Relaxed structures: YWN3

In YWN3, every N atom was replaced by P or As. Each began in the structure of YWN3, and the atoms and the lattice relaxed within its symmetry.

YWN3 (P21/m), relaxed in r2SCAN (VASP):
{"group": "P2_1/m", "cell": {"a": 5.718, "b": 3.631, "c": 7.922, "beta": 107.95}, "sites": [["N", "2e", 0.0713, 0.75, 0.6538], ["N", "2e", 0.3638, 0.25, 0.9112], ["N", "2e", 0.4398, 0.25, 0.3367], ["W", "2e", 0.3825, 0.75, 0.82], ["Y", "2e", 0.2025, 0.75, 0.4001]]}

YWN3 (P21/m), relaxed in SCAN+rVV10 (VASP):
{"group": "P2_1/m", "cell": {"a": 5.701, "b": 3.606, "c": 7.864, "beta": 107.41}, "sites": [["N", "2e", 0.07, 0.75, 0.6545], ["N", "2e", 0.3581, 0.25, 0.9134], ["N", "2e", 0.4418, 0.25, 0.3368], ["W", "2e", 0.3789, 0.75, 0.8204], ["Y", "2e", 0.204, 0.75, 0.3991]]}

YWP3 (Cmcm), relaxed in PBEsol (VASP):
{"group": "Cmcm", "cell": {"a": 7.02, "b": 18.488, "c": 4.213}, "sites": [["P", "4c", 0, 0.4636, 0.25], ["P", "8g", 0.2425, 0.1706, 0.25], ["W", "4c", 0, 0.4039, 0.75], ["Y", "4c", 0, 0.2144, 0.75]]}

YWP3 (Cmcm), relaxed in SCAN+rVV10 (VASP):
{"group": "Cmcm", "cell": {"a": 7.091, "b": 18.429, "c": 4.229}, "sites": [["P", "4c", 0, 0.4633, 0.25], ["P", "8g", 0.2452, 0.1699, 0.25], ["W", "4c", 0, 0.4041, 0.75], ["Y", "4c", 0, 0.2123, 0.75]]}

YWAs3 (P21/m), relaxed in PBEsol (VASP):
{"group": "P2_1/m", "cell": {"a": 7.308, "b": 4.21, "c": 10.022, "beta": 107.9}, "sites": [["As", "2e", 0.0602, 0.75, 0.6624], ["As", "2e", 0.3724, 0.25, 0.9363], ["As", "2e", 0.4138, 0.25, 0.3353], ["W", "2e", 0.3853, 0.75, 0.8101], ["Y", "2e", 0.2282, 0.75, 0.4377]]}

YWAs3 (P21/m), relaxed in SCAN+rVV10 (VASP):
{"group": "P2_1/m", "cell": {"a": 7.337, "b": 4.23, "c": 10.01, "beta": 107.68}, "sites": [["As", "2e", 0.0637, 0.75, 0.665], ["As", "2e", 0.3759, 0.25, 0.9368], ["As", "2e", 0.4168, 0.25, 0.3353], ["W", "2e", 0.3858, 0.75, 0.8109], ["Y", "2e", 0.2252, 0.75, 0.4346]]}
